Relaxed structures: Pd4Bi3Sb

In Pd4Bi3Sb, every Pd atom was replaced by Ni, Zn or Ag. Each began in the structure of Pd4Bi3Sb, and the atoms and the lattice relaxed within its symmetry.

Ni4Bi3Sb (P-6m2), held on the lattice of Pd4Bi3Sb, relaxed in PBEsol (VASP):
{"group": "P-6m2", "cell": {"a": 4.205, "c": 11.306}, "sites": [["Bi", "1a", 0, 0, 0], ["Bi", "2h", "1/3", "2/3", 0.2538], ["Ni", "2i", "2/3", "1/3", 0.1303], ["Ni", "2i", "2/3", "1/3", 0.3864], ["Sb", "1b", 0, 0, 0.5]]}
